Relaxed structures: Mg5In

Films of Mg5In with (100) faces were cut to different thicknesses. Each has the bulk's composition, and bare surfaces. Indices refer to the conventional cell of the ordered crystal (C2). On the hexagonal axes of the simpler crystal in which Mg and In aren't told apart, (100) is of the type {11-20}. The in-plane lattice was held at the bulk's, and all atoms relaxed.

The (100) surface of Mg5In (Amm2), 4.8 Å film, relaxed in r2SCAN:
18
Lattice="16.3059 0 0 0 5.184 0 0 0 16.2314" pbc="T T F"
In 15.424 2.606 6.413
Mg 13.767 0.014 6.499
Mg 2.783 0.014 6.608
Mg 8.227 0.014 6.587
Mg 4.571 2.606 6.579
Mg 10.001 2.606 6.599
Mg 0.041 0.014 8.116
Mg 5.525 0.014 8.116
Mg 11.027 0.014 8.116
Mg 1.737 2.606 8.116
In 7.22 2.606 8.116
Mg 12.806 2.606 8.116
Mg 2.783 0.014 9.623
Mg 8.227 0.014 9.644
Mg 10.001 2.606 9.632
Mg 13.767 0.014 9.733
Mg 4.571 2.606 9.652
In 15.424 2.606 9.818

The (100) surface of Mg5In (Amm2), 4.8 Å film, relaxed in PBEsol:
18
Lattice="16.2748 0 0 0 5.1784 0 0 0 16.2314" pbc="T T F"
In 15.41 2.603 6.424
Mg 13.738 0.014 6.487
Mg 2.746 0.014 6.593
Mg 8.199 0.014 6.578
Mg 4.57 2.603 6.565
Mg 10.001 2.603 6.595
Mg 0.028 0.014 8.116
Mg 5.509 0.014 8.116
Mg 11.013 0.014 8.116
Mg 1.736 2.603 8.116
In 7.207 2.603 8.116
Mg 12.796 2.603 8.116
Mg 2.746 0.014 9.638
Mg 10.001 2.603 9.637
Mg 8.199 0.014 9.653
Mg 13.738 0.014 9.744
Mg 4.57 2.603 9.667
In 15.41 2.603 9.808

The (100) surface of Mg5In (Amm2), 6.5 Å film, relaxed in r2SCAN:
24
Lattice="16.3059 0 0 0 5.184 0 0 0 17.8471" pbc="T T F"
Mg 2.852 0.017 6.49
Mg 4.523 2.609 6.481
Mg 13.638 0.017 6.666
Mg 8.379 0.017 6.766
Mg 10.092 2.609 6.761
In 15.31 2.609 6.79
In 7.223 2.609 7.813
Mg 0.087 0.017 7.946
Mg 1.787 2.609 7.931
Mg 5.55 0.017 7.99
Mg 12.716 2.609 8.245
Mg 11.01 0.017 8.25
Mg 2.857 0.017 9.597
Mg 4.563 2.609 9.602
Mg 8.24 0.017 9.901
Mg 13.703 0.017 9.857
Mg 9.94 2.609 9.916
In 15.376 2.609 10.034
Mg 0.226 0.017 11.081
Mg 1.939 2.609 11.086
In 7.157 2.609 11.057
Mg 5.485 0.017 11.181
Mg 11.005 0.017 11.358
Mg 12.676 2.609 11.366

The (100) surface of Mg5In (Amm2), 6.5 Å film, relaxed in PBEsol:
24
Lattice="16.2748 0 0 0 5.1784 0 0 0 17.8471" pbc="T T F"
Mg 2.832 0.017 6.495
Mg 4.524 2.607 6.494
Mg 13.605 0.017 6.637
Mg 8.347 0.017 6.741
Mg 10.074 2.606 6.722
In 15.299 2.607 6.779
In 7.213 2.607 7.873
Mg 0.094 0.017 7.965
Mg 5.53 0.017 8.014
Mg 1.794 2.607 7.958
Mg 10.983 0.017 8.228
Mg 12.692 2.606 8.22
Mg 2.845 0.017 9.619
Mg 4.554 2.607 9.627
Mg 13.667 0.017 9.833
Mg 8.231 0.017 9.882
Mg 9.932 2.606 9.889
In 15.351 2.606 9.974
Mg 0.21 0.017 11.106
Mg 1.937 2.607 11.125
In 7.161 2.606 11.069
Mg 5.468 0.017 11.21
Mg 10.97 0.017 11.352
Mg 12.662 2.606 11.353

The (100) surface of Mg5In (Amm2), 8.1 Å film, relaxed in r2SCAN:
30
Lattice="16.3059 0 0 0 5.184 0 0 0 19.4628" pbc="T T F"
Mg 4.565 2.613 6.549
Mg 2.84 0.021 6.592
Mg 8.276 0.021 6.581
Mg 13.743 0.021 6.595
Mg 9.977 2.613 6.609
In 15.418 2.613 6.642
In 7.247 2.613 7.935
Mg 0.127 0.021 8.079
Mg 5.507 0.021 8.07
Mg 10.967 0.021 8.094
Mg 1.846 2.613 8.062
Mg 12.707 2.613 8.084
Mg 2.818 0.021 9.731
Mg 8.196 0.021 9.731
Mg 13.653 0.021 9.731
Mg 4.634 2.613 9.731
Mg 9.938 2.613 9.731
In 15.391 2.613 9.731
Mg 0.127 0.021 11.384
Mg 5.507 0.021 11.393
Mg 10.967 0.021 11.369
Mg 1.846 2.613 11.401
Mg 12.707 2.613 11.379
In 7.247 2.613 11.528
In 15.418 2.613 12.821
Mg 2.84 0.021 12.871
Mg 8.276 0.021 12.882
Mg 13.743 0.021 12.868
Mg 4.565 2.613 12.913
Mg 9.977 2.613 12.853

The (100) surface of Mg5In (Amm2), 8.1 Å film, relaxed in PBEsol:
30
Lattice="16.2748 0 0 0 5.1784 0 0 0 19.4628" pbc="T T F"
Mg 4.574 2.61 6.54
Mg 2.829 0.021 6.581
Mg 8.238 0.021 6.581
Mg 13.709 0.021 6.595
Mg 9.955 2.61 6.608
In 15.399 2.61 6.666
In 7.236 2.61 7.97
Mg 0.134 0.021 8.082
Mg 5.493 0.021 8.073
Mg 10.934 0.021 8.09
Mg 1.857 2.61 8.062
Mg 12.681 2.61 8.077
Mg 2.815 0.021 9.731
Mg 8.189 0.021 9.731
Mg 13.62 0.021 9.731
Mg 4.622 2.61 9.731
Mg 9.928 2.61 9.731
In 15.354 2.61 9.731
Mg 0.134 0.021 11.381
Mg 5.493 0.021 11.39
Mg 10.934 0.021 11.373
Mg 1.857 2.61 11.401
Mg 12.681 2.61 11.386
In 7.236 2.61 11.493
In 15.399 2.61 12.797
Mg 2.829 0.021 12.882
Mg 8.238 0.021 12.882
Mg 13.709 0.021 12.868
Mg 4.574 2.61 12.923
Mg 9.955 2.61 12.855

The (100) surface of Mg5In (Amm2), 9.7 Å film, relaxed in r2SCAN:
36
Lattice="16.3059 0 0 0 5.184 0 0 0 21.0785" pbc="T T F"
Mg 4.512 2.616 6.532
Mg 2.811 0.024 6.597
Mg 8.325 0.024 6.55
Mg 13.717 0.024 6.562
Mg 10.059 2.616 6.591
In 15.395 2.616 6.567
In 7.289 2.616 7.851
Mg 5.527 0.024 7.995
Mg 0.063 0.024 8.069
Mg 10.986 0.024 8.126
Mg 1.806 2.616 8.057
Mg 12.742 2.616 8.144
Mg 2.803 0.024 9.709
Mg 8.207 0.024 9.712
Mg 4.615 2.616 9.672
Mg 13.648 0.024 9.765
Mg 9.994 2.616 9.753
In 15.402 2.616 9.77
Mg 5.495 0.024 11.314
Mg 1.841 2.616 11.326
In 7.249 2.616 11.308
Mg 0.054 0.024 11.367
Mg 10.956 0.024 11.369
Mg 12.768 2.616 11.406
Mg 4.589 2.616 12.935
Mg 2.833 0.024 12.953
Mg 8.216 0.024 13.009
Mg 9.959 2.616 13.022
Mg 13.68 0.024 13.083
In 15.442 2.616 13.227
Mg 0.172 0.024 14.528
Mg 5.564 0.024 14.517
Mg 10.964 0.024 14.482
Mg 1.906 2.616 14.487
In 7.242 2.616 14.511
Mg 12.665 2.616 14.546

The (100) surface of Mg5In (Amm2), 9.7 Å film, relaxed in PBEsol:
36
Lattice="16.2748 0 0 0 5.1784 0 0 0 21.0785" pbc="T T F"
Mg 4.523 2.614 6.533
Mg 2.805 0.024 6.595
Mg 8.28 0.024 6.561
Mg 13.697 0.024 6.568
Mg 10.027 2.614 6.596
In 15.372 2.614 6.604
In 7.272 2.614 7.916
Mg 5.516 0.024 8.018
Mg 0.069 0.024 8.08
Mg 10.955 0.024 8.122
Mg 1.817 2.614 8.063
Mg 12.713 2.613 8.139
Mg 2.797 0.024 9.716
Mg 8.194 0.024 9.721
Mg 4.601 2.613 9.681
Mg 13.627 0.024 9.761
Mg 9.98 2.613 9.759
In 15.372 2.613 9.778
Mg 5.489 0.024 11.317
Mg 1.842 2.613 11.319
In 7.235 2.613 11.3
Mg 0.057 0.024 11.357
Mg 10.935 0.024 11.363
Mg 12.739 2.613 11.398
Mg 4.576 2.613 12.939
Mg 2.818 0.024 12.956
Mg 8.206 0.024 12.999
Mg 9.954 2.613 13.016
Mg 13.654 0.024 13.061
In 15.41 2.613 13.162
Mg 0.142 0.024 14.518
Mg 5.56 0.024 14.51
Mg 10.942 0.024 14.483
Mg 1.89 2.613 14.482
In 7.234 2.613 14.475
Mg 12.661 2.613 14.546
